Trigonal SnGeBi2Te5 from first principles

The starting structure is that of Ge2Bi2Te5 (R3m), with 1/2 of the Ge replaced by Sn in one ordered arrangement.

How was it computed?
rev-vdW-DF2: plane-wave DFT (VASP), gave the structure
rSCAN: meta-GGA DFT (VASP), at the rev-vdW-DF2 geometry

Computing times, on virtual CPUs of a shared server
Method | k-points | One run
rev-vdW-DF2 (VASP) | 6×6×6 | 2.3 min on 12 CPUs
rSCAN (VASP) | 6×6×6 | 8.3 min on 2 CPUs
HSE06 (VASP) | 4×4×4 | 9 min on 16 CPUs
One run is the wall time to compute the 9-atom cell from scratch, at fixed geometry with those k-points, plus any analysis of its bands, orbitals and charges, which differs between methods.

Spin-orbit coupling is left out of the properties listed below, though the crystal holds Bi and Te.

Where are the atoms?
The crystal is trigonal, R3m (No. 160, hexagonal axes), with a = 4.352 Å, c = 54.427 Å. Its sites are Ge 3a (0, 0, 0.4942); Sn 3a (0, 0, 0.0922); Te 3a (0, 0, 0.6025), 3a (0, 0, 0.8018), 3a (0, 0, 0.1988), 3a (0, 0, 0.0073), 3a (0, 0, 0.3959); Bi 3a (0, 0, 0.8989), 3a (0, 0, 0.3085). Sn has 6 Te at 2.98 to 3.43 Å; Ge has 6 Te at 2.88 to 3.25 Å; Bi has 6 Te at 3.06 to 3.30 Å.

What does the calculation predict?
Property | Method and value
Band gap (eV) | rev-vdW-DF2 gives 0.06, rSCAN gives 0.15
Formation energy (eV/atom) | rev-vdW-DF2 gives −0.193
Volume per atom (Å³) | rev-vdW-DF2 gives 33.06

What is known of its stability?
At 0 K, local-orbital LDA in the program CP2K finds no imaginary vibration at the zone centre.